Relaxed structures: Sr3V2O8

In Sr3V2O8, one Sr atom in 6 (10-fold site) was replaced by Na, In or Lu. All runs used one cell of 26 atoms, in which the atoms and the lattice relaxed.

Na substituting for Sr (10-fold site) in Sr3V2O8 (R-3m), 1 in 6, spin-polarized, relaxed in r2SCAN:
26
Lattice="2.8037 4.8562 0 -2.8037 4.8562 0 -2.8037 -1.6187 13.3389" pbc="T T T"
Sr -2.804 4.856 0.039
O 0 6.475 0.242
V 0 3.237 1.466
O 0 1.63 2.041
O -1.392 4.041 2.041
O 1.392 4.041 2.041
Sr 0 6.475 2.702
Na -2.804 4.856 3.991
O -1.398 2.43 4.657
O 0 4.852 4.657
O -1.405 7.286 4.657
V 0 3.237 5.215
O -2.804 4.856 6.395
Sr 0 6.475 6.645
O 0 3.237 6.908
V -2.804 4.856 8.083
O -1.394 0.805 8.677
O -2.804 3.246 8.677
O -1.409 5.661 8.677
Sr 0 3.237 9.305
Sr -2.804 1.619 10.7
O -4.199 4.051 11.309
O -1.408 4.051 11.309
O -2.804 6.467 11.309
V -2.804 4.856 11.89
O -2.804 1.619 13.1

Na substituting for Sr (10-fold site) in Sr3V2O8 (R-3m), 1 in 6, spin-polarized, relaxed in PBEsol:
26
Lattice="2.7878 4.8286 0 -2.7878 4.8286 0 -2.7878 -1.6095 13.2703" pbc="T T T"
Sr -2.788 4.829 0.037
O 0 6.438 0.25
V 0 3.219 1.451
O 0 1.611 2.025
O -1.393 4.023 2.025
O 1.393 4.023 2.025
Sr 0 6.438 2.696
Na -2.788 4.829 3.988
O -1.399 2.412 4.629
O 0 4.834 4.629
O -1.389 7.24 4.629
V 0 3.219 5.183
O -2.788 4.829 6.366
Sr 0 6.438 6.605
O 0 3.219 6.881
V -2.788 4.829 8.05
O -1.396 0.806 8.643
O -2.788 3.217 8.643
O -1.392 5.635 8.643
Sr 0 3.219 9.256
Sr -2.788 1.61 10.64
O -4.184 4.023 11.247
O -1.392 4.023 11.247
O -2.788 6.44 11.247
V -2.788 4.829 11.829
O -2.788 1.61 13.017

Na substituting for Sr (10-fold site) in Sr3V2O8 (R-3m), 1 in 6, spin-polarized, relaxed in r2SCAN+D3(BJ)-ATM:
26
Lattice="2.7908 4.8338 0 -2.7908 4.8338 0 -2.7908 -1.6113 13.3188" pbc="T T T"
Sr -2.791 4.834 0.038
O 0 6.445 0.245
V 0 3.223 1.467
O 0 1.618 2.044
O -1.39 4.025 2.044
O 1.39 4.025 2.044
Sr 0 6.445 2.696
Na -2.791 4.834 3.983
O -1.396 2.417 4.647
O 0 4.834 4.647
O -1.395 7.25 4.647
V 0 3.223 5.206
O -2.791 4.834 6.378
Sr 0 6.445 6.635
O 0 3.223 6.899
V -2.791 4.834 8.067
O -1.391 0.803 8.665
O -2.791 3.228 8.665
O -1.4 5.637 8.665
Sr 0 3.223 9.289
Sr -2.791 1.611 10.686
O -4.183 4.03 11.291
O -1.398 4.03 11.291
O -2.791 6.442 11.291
V -2.791 4.834 11.873
O -2.791 1.611 13.081

In substituting for Sr (10-fold site) in Sr3V2O8 (R-3m), 1 in 6, spin-polarized, relaxed in r2SCAN:
26
Lattice="2.8074 4.8626 0 -2.8074 4.8626 0 -2.8074 -1.6209 13.2348" pbc="T T T"
Sr -2.807 4.863 0.028
O 0 6.484 0.249
V 0 3.242 1.505
O 0 1.617 2.07
O -1.407 4.054 2.07
O 1.407 4.054 2.07
Sr 0 6.484 2.678
In -2.807 4.863 3.985
O -1.399 2.434 4.607
O 0 4.857 4.607
O -1.408 7.297 4.607
V 0 3.242 5.171
O -2.807 4.863 6.26
Sr 0 6.484 6.57
O 0 3.242 6.861
V -2.807 4.863 7.981
O -1.385 0.8 8.585
O -2.807 3.264 8.585
O -1.423 5.662 8.585
Sr 0 3.242 9.226
Sr -2.807 1.621 10.622
O -4.205 4.056 11.223
O -1.41 4.056 11.223
O -2.807 6.477 11.223
V -2.807 4.863 11.797
O -2.807 1.621 13.047

In substituting for Sr (10-fold site) in Sr3V2O8 (R-3m), 1 in 6, spin-polarized, relaxed in PBEsol (doubtful):
26
Lattice="2.7869 4.8271 0 -2.7869 4.8271 0 -2.7869 -1.609 13.185" pbc="T T T"
Sr -2.787 4.827 0.022
O 0 6.436 0.254
V 0 3.218 1.497
O 0 1.592 2.058
O -1.408 4.031 2.058
O 1.408 4.031 2.058
Sr 0 6.436 2.662
In -2.787 4.827 3.98
O -1.401 2.409 4.577
O 0 4.836 4.577
O -1.386 7.236 4.577
V 0 3.218 5.14
O -2.787 4.827 6.256
Sr 0 6.436 6.55
O 0 3.218 6.83
V -2.787 4.827 7.97
O -1.387 0.801 8.569
O -2.787 3.225 8.569
O -1.4 5.628 8.569
Sr 0 3.218 9.189
Sr -2.787 1.609 10.586
O -4.184 4.02 11.176
O -1.39 4.02 11.176
O -2.787 6.441 11.176
V -2.787 4.827 11.751
O -2.787 1.609 12.988

In substituting for Sr (10-fold site) in Sr3V2O8 (R-3m), 1 in 6, spin-polarized, relaxed in r2SCAN+D3(BJ)-ATM:
26
Lattice="2.7953 4.8415 0 -2.7953 4.8415 0 -2.7953 -1.6138 13.2139" pbc="T T T"
Sr -2.795 4.842 0.027
O 0 6.455 0.252
V 0 3.228 1.504
O 0 1.605 2.07
O -1.405 4.039 2.07
O 1.405 4.039 2.07
Sr 0 6.455 2.672
In -2.795 4.842 3.975
O -1.396 2.422 4.596
O 0 4.84 4.596
O -1.399 7.263 4.596
V 0 3.228 5.162
O -2.795 4.842 6.248
Sr 0 6.455 6.559
O 0 3.228 6.852
V -2.795 4.842 7.968
O -1.382 0.798 8.575
O -2.795 3.245 8.575
O -1.413 5.64 8.575
Sr 0 3.228 9.21
Sr -2.795 1.614 10.605
O -4.191 4.036 11.204
O -1.4 4.036 11.204
O -2.795 6.453 11.204
V -2.795 4.842 11.779
O -2.795 1.614 13.025

Lu substituting for Sr (10-fold site) in Sr3V2O8 (R-3m), 1 in 6, spin-polarized, relaxed in r2SCAN:
26
Lattice="2.8034 4.8556 0 -2.8034 4.8556 0 -2.8034 -1.6185 13.0971" pbc="T T T"
Sr -2.803 4.856 0.074
O 0 6.474 0.249
V 0 3.237 1.575
O 0 1.556 2.212
O -1.455 4.077 2.212
O 1.455 4.077 2.212
Sr 0 6.474 2.613
Lu -2.803 4.856 3.761
O -1.403 2.427 4.551
O 0 4.857 4.551
O -1.4 7.283 4.551
V 0 3.237 5.103
O -2.803 4.856 6.072
Sr 0 6.474 6.492
O 0 3.237 6.784
V -2.803 4.856 7.812
O -1.374 0.793 8.442
O -2.803 3.269 8.442
O -1.429 5.649 8.442
Sr 0 3.237 9.131
Sr -2.803 1.619 10.546
O -4.202 4.048 11.093
O -1.405 4.048 11.093
O -2.803 6.47 11.093
V -2.803 4.856 11.66
O -2.803 1.619 12.948

Lu substituting for Sr (10-fold site) in Sr3V2O8 (R-3m), 1 in 6, spin-polarized, relaxed in PBEsol:
26
Lattice="2.7825 4.8194 0 -2.7825 4.8194 0 -2.7825 -1.6065 13.0344" pbc="T T T"
Sr -2.782 4.819 0.059
O 0 6.426 0.259
V 0 3.213 1.565
O 0 1.547 2.193
O -1.443 4.046 2.193
O 1.443 4.046 2.193
Sr 0 6.426 2.602
Lu -2.782 4.819 3.774
O -1.404 2.402 4.517
O 0 4.834 4.517
O -1.378 7.222 4.517
V 0 3.213 5.076
O -2.782 4.819 6.035
Sr 0 6.426 6.464
O 0 3.213 6.758
V -2.782 4.819 7.781
O -1.375 0.794 8.415
O -2.782 3.232 8.415
O -1.408 5.613 8.415
Sr 0 3.213 9.085
Sr -2.782 1.606 10.483
O -4.182 4.012 11.04
O -1.383 4.012 11.04
O -2.782 6.435 11.04
V -2.782 4.819 11.606
O -2.782 1.606 12.887

Lu substituting for Sr (10-fold site) in Sr3V2O8 (R-3m), 1 in 6, spin-polarized, relaxed in r2SCAN+D3(BJ)-ATM:
26
Lattice="2.7909 4.834 0 -2.7909 4.834 0 -2.7909 -1.6113 13.0848" pbc="T T T"
Sr -2.791 4.834 0.074
O 0 6.445 0.25
V 0 3.223 1.569
O 0 1.548 2.21
O -1.45 4.06 2.21
O 1.45 4.06 2.21
Sr 0 6.445 2.606
Lu -2.791 4.834 3.765
O -1.401 2.414 4.544
O 0 4.84 4.544
O -1.39 7.248 4.544
V 0 3.223 5.098
O -2.791 4.834 6.067
Sr 0 6.445 6.487
O 0 3.223 6.778
V -2.791 4.834 7.808
O -1.372 0.792 8.439
O -2.791 3.25 8.439
O -1.419 5.626 8.439
Sr 0 3.223 9.122
Sr -2.791 1.611 10.535
O -4.187 4.028 11.081
O -1.395 4.028 11.081
O -2.791 6.446 11.081
V -2.791 4.834 11.649
O -2.791 1.611 12.931
